Relaxed structures: PtCo2NiGe4

In PtCo2NiGe4, every Pt atom was replaced by Ru, Pd or Ir. Each began in the structure of PtCo2NiGe4, and the atoms and the lattice relaxed within its symmetry.

PtCo2NiGe4 (Pm), relaxed in PBEsol (GPAW):
{"group": "Pm", "cell": {"a": 5.298, "b": 3.467, "c": 5.975, "beta": 90.2}, "sites": [["Co", "1a", 0.0029, 0, 0.1979], ["Co", "1b", 0.4966, 0.5, 0.6962], ["Ge", "1a", 0.2023, 0, 0.5684], ["Ge", "1a", 0.6731, 0, 0.9227], ["Ge", "1b", 0.3092, 0.5, 0.099], ["Ge", "1b", 0.8079, 0.5, 0.4081], ["Ni", "1a", 0.512, 0, 0.303], ["Pt", "1b", 0.9959, 0.5, 0.8048]]}

PtCo2NiGe4 (Pm), relaxed in LDA (VASP):
{"group": "Pm", "cell": {"a": 5.257, "b": 3.452, "c": 5.944, "beta": 90.22}, "sites": [["Co", "1a", 0.0026, 0, 0.1983], ["Co", "1b", 0.497, 0.5, 0.6971], ["Ge", "1a", 0.2057, 0, 0.5684], ["Ge", "1a", 0.6733, 0, 0.9225], ["Ge", "1b", 0.3066, 0.5, 0.1013], ["Ge", "1b", 0.8062, 0.5, 0.4072], ["Ni", "1a", 0.5125, 0, 0.3015], ["Pt", "1b", 0.9961, 0.5, 0.8038]]}

PtCo2NiGe4 (Pm), relaxed in r2SCAN+rVV10 (VASP):
{"group": "Pm", "cell": {"a": 5.285, "b": 3.475, "c": 6.008, "beta": 90.16}, "sites": [["Co", "1a", 0.0014, 0, 0.2006], ["Co", "1b", 0.4983, 0.5, 0.6997], ["Ge", "1a", 0.2034, 0, 0.5676], ["Ge", "1a", 0.6746, 0, 0.9237], ["Ge", "1b", 0.3084, 0.5, 0.0967], ["Ge", "1b", 0.8065, 0.5, 0.409], ["Ni", "1a", 0.5098, 0, 0.3005], ["Pt", "1b", 0.9975, 0.5, 0.8022]]}

PdCo2NiGe4 (Pm), relaxed in PBEsol (GPAW):
{"group": "Pm", "cell": {"a": 5.4, "b": 3.358, "c": 5.995, "beta": 90.32}, "sites": [["Co", "1a", 0.0018, 0, 0.198], ["Co", "1b", 0.4969, 0.5, 0.6905], ["Ge", "1a", 0.2036, 0, 0.5658], ["Ge", "1a", 0.6737, 0, 0.9259], ["Ge", "1b", 0.3091, 0.5, 0.092], ["Ge", "1b", 0.8087, 0.5, 0.4138], ["Ni", "1a", 0.5111, 0, 0.3054], ["Pd", "1b", 0.9951, 0.5, 0.8085]]}

PdCo2NiGe4 (Pm), relaxed in LDA (VASP):
{"group": "Pm", "cell": {"a": 5.362, "b": 3.34, "c": 5.956, "beta": 90.33}, "sites": [["Co", "1a", 0.0015, 0, 0.198], ["Co", "1b", 0.4973, 0.5, 0.6908], ["Ge", "1a", 0.2062, 0, 0.5662], ["Ge", "1a", 0.6741, 0, 0.9255], ["Ge", "1b", 0.3069, 0.5, 0.0939], ["Ge", "1b", 0.8075, 0.5, 0.4131], ["Ni", "1a", 0.5115, 0, 0.3046], ["Pd", "1b", 0.9951, 0.5, 0.8079]]}

IrCo2NiGe4 (Pm), relaxed in LDA (VASP):
{"group": "Pm", "cell": {"a": 5.314, "b": 3.363, "c": 5.987, "beta": 90.09}, "sites": [["Co", "1a", 0.0025, 0, 0.1974], ["Co", "1b", 0.495, 0.5, 0.7022], ["Ge", "1a", 0.204, 0, 0.5659], ["Ge", "1a", 0.6808, 0, 0.925], ["Ge", "1b", 0.3044, 0.5, 0.0922], ["Ge", "1b", 0.8077, 0.5, 0.4152], ["Ir", "1b", 0.9945, 0.5, 0.8019], ["Ni", "1a", 0.5111, 0, 0.3002]]}

IrCo2NiGe4 (Pm), relaxed in r2SCAN+rVV10 (VASP):
{"group": "Pm", "cell": {"a": 5.353, "b": 3.365, "c": 6.065, "beta": 90.02}, "sites": [["Co", "1a", 0.0008, 0, 0.1996], ["Co", "1b", 0.4965, 0.5, 0.7039], ["Ge", "1a", 0.2007, 0, 0.5644], ["Ge", "1a", 0.6827, 0, 0.9267], ["Ge", "1b", 0.3058, 0.5, 0.0869], ["Ge", "1b", 0.8094, 0.5, 0.4183], ["Ir", "1b", 0.996, 0.5, 0.8009], ["Ni", "1a", 0.5081, 0, 0.2992]]}
